Tetragonal TiCr2Ag9 from first principles

TiCr2Ag9 was derived from TiCr2Pt9 (P4/mmm) by replacing Pt by Ag.

Method
Structure relaxed by r2SCAN in a DFT program. Relaxed separately: the hybrid HSE06 and PBEsol.

Computing times, on virtual CPUs of a shared Intel Xeon server
Method | k-points | One run
r2SCAN | 8×8×3 | 2.9 min on 2 CPUs
PBEsol | 8×8×3 | 3.1 min on 1 CPU
r2SCAN (second run) | 8×8×3 | 3 min on 1 CPU
HSE06 | 8×8×3 | 1.9 min on 16 CPUs
PBEsol+DMFT (w2dynamics) | 8×8×4 | not given
One run is the wall time to compute the 12-atom cell from scratch, at fixed geometry with those k-points, plus any analysis of its bands, orbitals and charges, which differs between methods. DMFT's k-points and times are for primitive cells, which can have fewer atoms, and one run covers its bands and all the iterations of its loop.

HSE06 tends to make a metal's bands too wide and its moments too large, so a GGA is often nearer to measurement. Bulk TiCr2Ag9 was computed with parallel spins. At its relaxed geometry under PBEsol, the lower of two antiparallel starts ends within 15 meV per magnetic atom, so the true order is left open.

Structure
The crystal is tetragonal (P4/mmm). Its primitive cell in JSON:
{"lattice_angstrom": [[4.0816, 0.0, 0.0], [0.0, 4.0816, 0.0], [0.0, 0.0, 12.4583]], "species": ["Ti", "Cr", "Cr", "Ag", "Ag", "Ag", "Ag", "Ag", "Ag", "Ag", "Ag", "Ag"], "fractional": [[0.0, 0.0, 0.0], [0.0, 0.0, 0.3345], [0.0, 0.0, 0.6655], [0.5, 0.5, 0.0], [0.0, 0.5, 0.5], [0.5, 0.0, 0.5], [0.5, 0.5, 0.3341], [0.5, 0.5, 0.6659], [0.0, 0.5, 0.1679], [0.0, 0.5, 0.8321], [0.5, 0.0, 0.1679], [0.5, 0.0, 0.8321]]}

Properties
Property | Method and value
Formation energy (eV/atom) | r2SCAN gives 0.176, HSE06 gives 0.100, PBEsol gives 0.275
Spin moment per atom (μB) | r2SCAN gives 0.95, HSE06 gives 0.98, PBEsol gives 0.91
Volume per atom (Å³) | r2SCAN gives 17.30, HSE06 gives 17.88, PBEsol gives 16.63
Bulk modulus (GPa) | r2SCAN gives 99, PBEsol gives 113

It has no band gap in r2SCAN. It has none in HSE06 either. Dynamical mean-field theory (PBEsol+DMFT in w2dynamics; U = 4.5 eV and J = 0.7 eV on Cr d; U = 3.7 eV and J = 0.57 eV on Ti d) describes the paramagnet at 600 K. Such results depend on U and J. The paramagnet is a metal whose carriers scatter off the localised d electrons of Cr, so no mass enhancement is given. It has unscreened d moments of up to 4.7 μB.

Stability
At 0 K, the machine-learned potential MACE-MPA-0 finds no imaginary vibration in a supercell of 48 atoms. In r2SCAN it is unstable against its elements.